Relaxed structures: ZnSnCTe

One point defect at a time was put into ZnSnCTe: Sn-on-Zn antisite; Te-on-Zn antisite. The perfect cell has 28 atoms. Its lattice was held, and the atoms relaxed.

A neutral Sn-on-Zn antisite in ZnSnCTe (R3m), 28-atom cell, relaxed in PBEsol (GPAW):
{"group": "R3", "cell": {"a": 10.081, "c": 20.111}, "sites": [["C", "3a", 0, 0, 0.1246], ["C", "9b", 0.046, 0.2373, 0.7899], ["C", "9b", 0.1436, 0.713, 0.1237], ["Sn", "3a", 0, 0, 0.0165], ["Sn", "3a", 0, 0, 0.4824], ["Sn", "9b", 0.0495, 0.2439, 0.1486], ["Sn", "9b", 0.1425, 0.7128, 0.4773], ["Te", "3a", 0, 0, 0.6252], ["Te", "9b", 0.0462, 0.2376, 0.2907], ["Te", "9b", 0.125, 0.7173, 0.6209], ["Zn", "9b", 0.0415, 0.2357, 0.691], ["Zn", "9b", 0.149, 0.7131, 0.025]]}

A neutral Te-on-Zn antisite in ZnSnCTe (R3m), 28-atom cell, relaxed in PBEsol (GPAW):
{"group": "R3", "cell": {"a": 10.081, "c": 20.111}, "sites": [["C", "3a", 0, 0, 0.1612], ["C", "9b", 0.0517, 0.2393, 0.7856], ["C", "9b", 0.1461, 0.72, 0.1184], ["Sn", "3a", 0, 0, 0.4758], ["Sn", "9b", 0.0459, 0.2443, 0.1545], ["Sn", "9b", 0.1418, 0.7172, 0.475], ["Te", "3a", 0, 0, 0.0503], ["Te", "3a", 0, 0, 0.6202], ["Te", "9b", 0.0625, 0.2495, 0.2949], ["Te", "9b", 0.1484, 0.7117, 0.6125], ["Zn", "9b", 0.0637, 0.2472, 0.6871], ["Zn", "9b", 0.146, 0.7328, 0.0197]]}
